Relaxed structures: Pt7NiSi8

In Pt7NiSi8, one Pt atom in 14 (site 7 of 7) was replaced by Fe, Ga or Au. All runs used one cell of 32 atoms, in which the atoms and the lattice relaxed.

Pt7NiSi8 (Pm), relaxed in r2SCAN:
{"group": "Pm", "cell": {"a": 5.548, "b": 3.571, "c": 11.866, "beta": 90.1}, "sites": [["Ni", "1a", 0.5045, 0, 0.8476], ["Pt", "1a", 0.0028, 0, 0.9011], ["Pt", "1a", 0.0046, 0, 0.4025], ["Pt", "1a", 0.5044, 0, 0.3482], ["Pt", "1b", 0.4927, 0.5, 0.1527], ["Pt", "1b", 0.4991, 0.5, 0.6598], ["Pt", "1b", 0.9912, 0.5, 0.0945], ["Pt", "1b", 0.9972, 0.5, 0.5987], ["Si", "1a", 0.3203, 0, 0.5446], ["Si", "1a", 0.3377, 0, 0.0306], ["Si", "1a", 0.8146, 0, 0.7147], ["Si", "1a", 0.8186, 0, 0.2065], ["Si", "1b", 0.1752, 0.5, 0.2883], ["Si", "1b", 0.1908, 0.5, 0.7975], ["Si", "1b", 0.6689, 0.5, 0.9511], ["Si", "1b", 0.6776, 0.5, 0.4617]]}

Pt7NiSi8 (Pm), relaxed in PBEsol:
{"group": "Pm", "cell": {"a": 5.519, "b": 3.567, "c": 11.801, "beta": 90.1}, "sites": [["Ni", "1a", 0.5003, 0, 0.8465], ["Pt", "1a", 0.0011, 0, 0.4034], ["Pt", "1a", 0.5008, 0, 0.3473], ["Pt", "1a", 0.9987, 0, 0.9022], ["Pt", "1b", 0.0005, 0.5, 0.5982], ["Pt", "1b", 0.4962, 0.5, 0.1532], ["Pt", "1b", 0.5023, 0.5, 0.6605], ["Pt", "1b", 0.995, 0.5, 0.0936], ["Si", "1a", 0.3209, 0, 0.5453], ["Si", "1a", 0.3369, 0, 0.0316], ["Si", "1a", 0.8155, 0, 0.7142], ["Si", "1a", 0.8191, 0, 0.2056], ["Si", "1b", 0.1752, 0.5, 0.2891], ["Si", "1b", 0.1918, 0.5, 0.7988], ["Si", "1b", 0.6683, 0.5, 0.9496], ["Si", "1b", 0.6773, 0.5, 0.4609]]}

Pt7NiSi8 (Pm), relaxed in HSE06:
{"group": "Pm", "cell": {"a": 5.541, "b": 3.556, "c": 11.813, "beta": 90.1}, "sites": [["Ni", "1b", 0.5035, 0.5, 0.847], ["Pt", "1a", 0.4932, 0, 0.1534], ["Pt", "1a", 0.4997, 0, 0.6605], ["Pt", "1a", 0.992, 0, 0.094], ["Pt", "1a", 0.9978, 0, 0.5977], ["Pt", "1b", 0.0016, 0.5, 0.9018], ["Pt", "1b", 0.0042, 0.5, 0.4031], ["Pt", "1b", 0.5039, 0.5, 0.3477], ["Si", "1a", 0.175, 0, 0.2886], ["Si", "1a", 0.1903, 0, 0.798], ["Si", "1a", 0.6696, 0, 0.95], ["Si", "1a", 0.6774, 0, 0.4614], ["Si", "1b", 0.3206, 0.5, 0.5451], ["Si", "1b", 0.3368, 0.5, 0.031], ["Si", "1b", 0.8155, 0.5, 0.7147], ["Si", "1b", 0.8189, 0.5, 0.2061]]}

Fe substituting for Pt (site 7 of 7) in Pt7NiSi8 (Pm), 1 in 14, relaxed in r2SCAN:
32
Lattice="-5.4816 3.5555 0.0032 5.4816 3.5555 -0.0032 0.0075 -3.5555 -11.8662" pbc="T T T"
Si -1.847 0.008 -11.512
Si 3.635 -0.008 -11.515
Pt 0.04 -1.778 -10.74
Pt 0.04 1.778 -10.745
Pt -2.707 1.778 -10.056
Pt 2.779 1.778 -10.065
Si 0.995 0.002 -9.392
Si 0.995 3.554 -9.392
Si -0.97 -1.778 -8.418
Si -0.956 1.778 -8.419
Pt -2.745 0.023 -7.707
Pt 2.737 -0.023 -7.71
Pt 0.003 -0.017 -7.061
Pt 0.003 3.572 -7.061
Si 1.791 1.778 -6.374
Si -3.794 1.778 -6.305
Si -1.666 -0.059 -5.343
Si -1.666 3.614 -5.343
Pt 0.018 1.778 -4.748
Fe 0 5.333 -4.748
Pt -2.758 1.778 -4.071
Pt 2.748 1.778 -4.033
Si 0.952 -0.093 -3.451
Si 0.952 3.649 -3.451
Si -0.876 5.333 -2.588
Si -1.059 1.778 -2.41
Ni -2.783 3.543 -1.82
Ni 2.699 3.568 -1.824
Pt -0.02 -0.005 -1.178
Pt -0.02 3.56 -1.178
Si 1.792 1.778 -0.612
Si 1.805 5.333 -0.591

Fe substituting for Pt (site 7 of 7) in Pt7NiSi8 (Pm), 1 in 14, relaxed in PBEsol:
32
Lattice="-5.4558 3.5508 0.0014 5.4558 3.5508 -0.0014 0.0035 -3.5508 -11.7964" pbc="T T T"
Si -1.838 0.007 -11.434
Si 3.618 -0.007 -11.436
Pt 0.02 -1.775 -10.692
Pt 0.02 1.775 -10.694
Pt -2.713 1.775 -9.991
Pt 2.745 1.775 -9.997
Si 0.984 0 -9.346
Si 0.984 3.55 -9.346
Si -0.968 -1.775 -8.36
Si -0.951 1.775 -8.361
Pt -2.719 0.024 -7.671
Pt 2.737 -0.024 -7.672
Pt 0.015 -0.016 -7.011
Pt 0.015 3.567 -7.011
Si -3.771 1.775 -6.269
Si 1.783 1.775 -6.345
Si -1.661 -0.069 -5.298
Si -1.661 3.619 -5.298
Pt -0.003 1.775 -4.73
Fe -0.017 5.326 -4.726
Pt -2.754 1.775 -4.035
Pt 2.7 1.775 -3.991
Si 0.942 -0.094 -3.441
Si 0.942 3.645 -3.441
Si -0.895 5.326 -2.554
Si -1.052 1.775 -2.382
Ni -2.746 3.545 -1.825
Ni 2.71 3.557 -1.827
Pt 0 -0.007 -1.161
Pt 0 3.557 -1.161
Si 1.789 1.775 -0.626
Si 1.801 5.326 -0.609

Fe substituting for Pt (site 7 of 7) in Pt7NiSi8 (Pm), 1 in 14, relaxed in HSE06:
32
Lattice="-5.4641 3.5437 0.0021 5.4641 3.5437 -0.0021 0.005 -3.5437 -11.8135" pbc="T T T"
Si -1.84 0.006 -11.455
Si 3.624 -0.006 -11.457
Pt 0.033 -1.772 -10.696
Pt 0.036 1.772 -10.704
Pt -2.703 1.772 -10.004
Pt 2.765 1.772 -10.007
Si 0.986 0.003 -9.351
Si 0.986 3.541 -9.351
Si -0.964 -1.772 -8.373
Si -0.95 1.772 -8.377
Pt -2.734 0.024 -7.681
Pt 2.73 -0.024 -7.683
Pt 0.004 -0.018 -7.013
Pt 0.004 3.562 -7.013
Si 1.783 1.772 -6.355
Si -3.782 1.772 -6.276
Si -1.674 -0.055 -5.32
Si -1.674 3.599 -5.32
Pt 0.015 1.772 -4.738
Fe -0.006 5.316 -4.729
Pt -2.749 1.772 -4.048
Pt 2.735 1.772 -4.018
Si 0.939 -0.094 -3.438
Si 0.939 3.638 -3.438
Si -0.871 5.316 -2.578
Si -1.045 1.772 -2.396
Ni -2.765 3.533 -1.825
Ni 2.699 3.554 -1.827
Pt -0.012 -0.005 -1.16
Pt -0.012 3.549 -1.16
Si 1.783 1.772 -0.624
Si 1.8 5.316 -0.602

Ga substituting for Pt (site 7 of 7) in Pt7NiSi8 (Pm), 1 in 14, relaxed in r2SCAN:
32
Lattice="-5.4591 3.6238 -0.0038 5.4591 3.6238 0.0038 -0.0069 -3.6238 -12.0469" pbc="T T T"
Si -1.827 -0.033 -11.635
Si 3.632 0.033 -11.631
Pt 0.037 -1.812 -10.895
Pt 0.029 1.812 -10.947
Pt -2.709 1.812 -10.262
Pt 2.759 1.812 -10.184
Si 0.983 0.013 -9.59
Si 0.983 3.611 -9.59
Si -0.957 -1.812 -8.555
Si -0.976 1.812 -8.621
Pt -2.742 0.016 -7.895
Pt 2.717 -0.016 -7.891
Pt -0.011 0.028 -7.252
Pt -0.011 3.596 -7.252
Si -3.812 1.812 -6.557
Si 1.789 1.812 -6.533
Si -1.744 0.08 -5.566
Si -1.744 3.544 -5.566
Pt 0.064 1.812 -4.862
Ga 0.038 5.436 -4.509
Pt 2.926 1.812 -4.252
Pt -2.759 1.812 -4.244
Si 1.068 0.125 -3.401
Si 1.068 3.499 -3.401
Si -1.101 1.812 -2.466
Si -1.382 5.436 -2.116
Ni -2.74 3.556 -1.763
Ni 2.719 3.691 -1.759
Pt -0.011 0.03 -1.194
Pt -0.011 3.593 -1.194
Si 1.824 1.812 -0.602
Si 1.79 5.436 -0.565

Ga substituting for Pt (site 7 of 7) in Pt7NiSi8 (Pm), 1 in 14, relaxed in PBEsol:
32
Lattice="-5.4579 3.6185 -0.0079 5.4579 3.6185 0.0079 -0.016 -3.6185 -11.8946" pbc="T T T"
Si -1.841 -0.022 -11.49
Si 3.617 0.022 -11.482
Pt 0.017 -1.809 -10.768
Pt 0.011 1.809 -10.818
Pt -2.726 1.809 -10.111
Pt 2.736 1.809 -10.056
Si 0.971 0.011 -9.474
Si 0.971 3.608 -9.474
Si -0.971 1.809 -8.489
Si -0.96 -1.809 -8.441
Pt -2.737 0.007 -7.796
Pt 2.721 -0.007 -7.788
Pt -0.011 0.016 -7.125
Pt -0.011 3.602 -7.125
Si -3.774 1.809 -6.479
Si 1.777 1.809 -6.444
Si -1.778 0.077 -5.462
Si -1.778 3.541 -5.462
Pt 0.02 1.809 -4.806
Ga -0.007 5.428 -4.561
Pt -2.788 1.809 -4.134
Pt 2.863 1.809 -4.134
Si 1.044 0.101 -3.374
Si 1.044 3.517 -3.374
Si -1.076 1.809 -2.422
Si -1.272 5.428 -2.122
Ni -2.72 3.575 -1.799
Ni 2.738 3.662 -1.791
Pt 0.013 0.03 -1.159
Pt 0.013 3.589 -1.159
Si 1.829 1.809 -0.609
Si 1.809 5.428 -0.588

Ga substituting for Pt (site 7 of 7) in Pt7NiSi8 (Pm), 1 in 14, relaxed in HSE06:
32
Lattice="-5.4496 3.6118 -0.0029 5.4496 3.6118 0.0029 -0.005 -3.6118 -11.9841" pbc="T T T"
Si -1.822 -0.034 -11.568
Si 3.627 0.034 -11.565
Pt 0.024 1.806 -10.901
Pt 0.037 -1.806 -10.843
Pt -2.705 1.806 -10.199
Pt 2.754 1.806 -10.121
Si 0.98 0.014 -9.546
Si 0.98 3.598 -9.546
Si -0.966 1.806 -8.572
Si -0.948 -1.806 -8.508
Pt -2.731 0.015 -7.865
Pt 2.719 -0.015 -7.862
Pt -0.004 0.023 -7.204
Pt -0.004 3.589 -7.204
Si -3.788 1.806 -6.533
Si 1.796 1.806 -6.503
Si -1.747 0.082 -5.533
Si -1.747 3.53 -5.533
Pt 0.056 1.806 -4.862
Ga 0.027 5.418 -4.484
Pt -2.764 1.806 -4.22
Pt 2.915 1.806 -4.217
Si 1.061 0.142 -3.382
Si 1.061 3.47 -3.382
Si -1.093 1.806 -2.45
Si -1.382 5.418 -2.079
Ni -2.726 3.534 -1.763
Ni 2.723 3.69 -1.76
Pt -0.003 0.033 -1.174
Pt -0.003 3.579 -1.174
Si 1.818 1.806 -0.612
Si 1.778 5.418 -0.577

Au substituting for Pt (site 7 of 7) in Pt7NiSi8 (Pm), 1 in 14, relaxed in r2SCAN:
32
Lattice="-5.5688 3.5877 -0.008 5.5688 3.5877 0.008 -0.0167 -3.5877 -11.8625" pbc="T T T"
Si -1.89 -0.005 -11.493
Si 3.679 0.005 -11.485
Pt 0.045 -1.794 -10.734
Pt 0.041 1.794 -10.742
Pt -2.751 1.794 -10.066
Pt 2.817 1.794 -10.048
Si 0.995 0.002 -9.421
Si 0.995 3.585 -9.421
Si -0.99 1.794 -8.452
Si -0.985 -1.794 -8.443
Pt -2.824 -0.01 -7.758
Pt 2.745 0.01 -7.75
Pt -0.046 0.006 -7.095
Pt -0.046 3.581 -7.095
Si -3.755 1.794 -6.441
Si 1.783 1.794 -6.391
Si -1.835 0.044 -5.43
Si -1.835 3.543 -5.43
Pt 0.013 1.794 -4.76
Au 0 5.382 -4.767
Pt -2.804 1.794 -4.036
Pt 2.818 1.794 -4.049
Si 1.066 0.052 -3.354
Si 1.066 3.536 -3.354
Si -1.069 1.794 -2.405
Si -1.148 5.382 -2.303
Ni -2.798 3.586 -1.803
Ni 2.771 3.589 -1.795
Pt -0.013 0.006 -1.167
Pt -0.013 3.582 -1.167
Si 1.851 1.794 -0.576
Si 1.85 5.382 -0.569

Au substituting for Pt (site 7 of 7) in Pt7NiSi8 (Pm), 1 in 14, relaxed in PBEsol:
32
Lattice="-5.5361 3.5846 -0.0072 5.5361 3.5846 0.0072 -0.0152 -3.5846 -11.7975" pbc="T T T"
Si -1.874 -0.005 -11.418
Si 3.662 0.005 -11.411
Pt 0.023 -1.792 -10.687
Pt 0.019 1.792 -10.696
Pt -2.756 1.792 -10.003
Pt 2.78 1.792 -9.987
Si 0.988 0.002 -9.381
Si 0.988 3.582 -9.381
Si -0.977 -1.792 -8.387
Si -0.984 1.792 -8.394
Pt -2.784 -0.01 -7.725
Pt 2.752 0.01 -7.718
Pt -0.023 0.006 -7.044
Pt -0.023 3.579 -7.044
Si -3.736 1.792 -6.416
Si 1.777 1.792 -6.365
Si -1.825 0.046 -5.389
Si -1.825 3.538 -5.389
Pt -0.006 1.792 -4.74
Au -0.019 5.377 -4.748
Pt -2.809 1.792 -4.003
Pt 2.787 1.792 -4.018
Si 1.053 0.049 -3.344
Si 1.053 3.535 -3.344
Si -1.069 1.792 -2.375
Si -1.137 5.377 -2.277
Ni -2.759 3.58 -1.806
Ni 2.777 3.589 -1.799
Pt 0.01 0.006 -1.148
Pt 0.01 3.578 -1.148
Si 1.843 1.792 -0.591
Si 1.84 5.377 -0.585

Au substituting for Pt (site 7 of 7) in Pt7NiSi8 (Pm), 1 in 14, relaxed in HSE06:
32
Lattice="-5.5593 3.5734 -0.0078 5.5593 3.5734 0.0078 -0.0165 -3.5734 -11.8109" pbc="T T T"
Si -1.883 -0.003 -11.438
Si 3.676 0.003 -11.43
Pt 0.038 -1.787 -10.692
Pt 0.034 1.787 -10.703
Pt -2.753 1.787 -10.012
Pt 2.807 1.787 -9.998
Si 0.993 0.003 -9.386
Si 0.993 3.571 -9.386
Si -0.981 -1.787 -8.404
Si -0.988 1.787 -8.411
Pt -2.813 -0.012 -7.731
Pt 2.746 0.012 -7.723
Pt -0.04 0.005 -7.056
Pt -0.04 3.568 -7.056
Si -3.747 1.787 -6.42
Si 1.781 1.787 -6.365
Si -1.835 0.047 -5.4
Si -1.835 3.526 -5.4
Au -0.007 5.36 -4.758
Pt 0.008 1.787 -4.748
Pt -2.807 1.787 -4.009
Pt 2.809 1.787 -4.021
Si 1.06 0.054 -3.338
Si 1.06 3.52 -3.338
Si -1.067 1.787 -2.388
Si -1.133 5.36 -2.293
Ni -2.786 3.573 -1.804
Ni 2.774 3.574 -1.796
Pt -0.006 0.006 -1.152
Pt -0.006 3.567 -1.152
Si 1.843 1.787 -0.586
Si 1.842 5.36 -0.581
